Relaxed structures: ZrTiS2Se2

A uniaxial stress strained a sheet of ZrTiS2Se2 in its plane, at right angles to a shortest lattice vector. Positive strain is tensile. The atoms and the rest of the lattice relaxed, so that the only stress is the imposed one.

A sheet of ZrTiS2Se2, relaxed in PBEsol (Quantum ESPRESSO):
6
Lattice="0 3.5466 0 -6.1658 0 0 0 0 16.1994" pbc="T T F"
Se -4.03 0 6.519
S -1.12 1.773 6.683
Zr 0 0 8.1
Ti -3.083 1.773 8.1
S -5.046 1.773 9.516
Se -2.135 0 9.681

A sheet of ZrTiS2Se2, +0.5% uniaxial strain in its plane, at right angles to a shortest lattice vector, relaxed in PBEsol (Quantum ESPRESSO):
6
Lattice="0 3.5432 0 -6.1967 0 0 0 0 16.1994" pbc="T T F"
Se -4.053 0 6.522
S -1.129 1.772 6.687
Zr 0 0 8.1
Ti -3.098 1.772 8.1
S -5.068 1.772 9.512
Se -2.144 0 9.678

A sheet of ZrTiS2Se2, +1% uniaxial strain in its plane, at right angles to a shortest lattice vector, relaxed in PBEsol (Quantum ESPRESSO):
6
Lattice="0 3.5398 0 -6.2276 0 0 0 0 16.1994" pbc="T T F"
Se -4.075 0 6.525
S -1.137 1.77 6.691
Zr 0 0 8.1
Ti -3.114 1.77 8.1
S -5.091 1.77 9.509
Se -2.152 0 9.675

A sheet of ZrTiS2Se2, +2% uniaxial strain in its plane, at right angles to a shortest lattice vector, relaxed in PBEsol (Quantum ESPRESSO):
6
Lattice="0 3.5332 0 -6.2892 0 0 0 0 16.1994" pbc="T T F"
Se -4.12 0 6.531
S -1.153 1.767 6.698
Zr 0 0 8.1
Ti -3.145 1.767 8.1
S -5.136 1.767 9.501
Se -2.169 0 9.669

A sheet of ZrTiS2Se2, +2% uniaxial strain in its plane, at right angles to a shortest lattice vector, other dimensions held, relaxed in PBEsol (Quantum ESPRESSO):
6
Lattice="0 3.5466 0 -6.2892 0 0 0 0 16.1994" pbc="T T F"
Se -4.118 0 6.534
S -1.151 1.773 6.701
Zr 0 0 8.1
Ti -3.145 1.773 8.1
S -5.138 1.773 9.498
Se -2.171 0 9.665
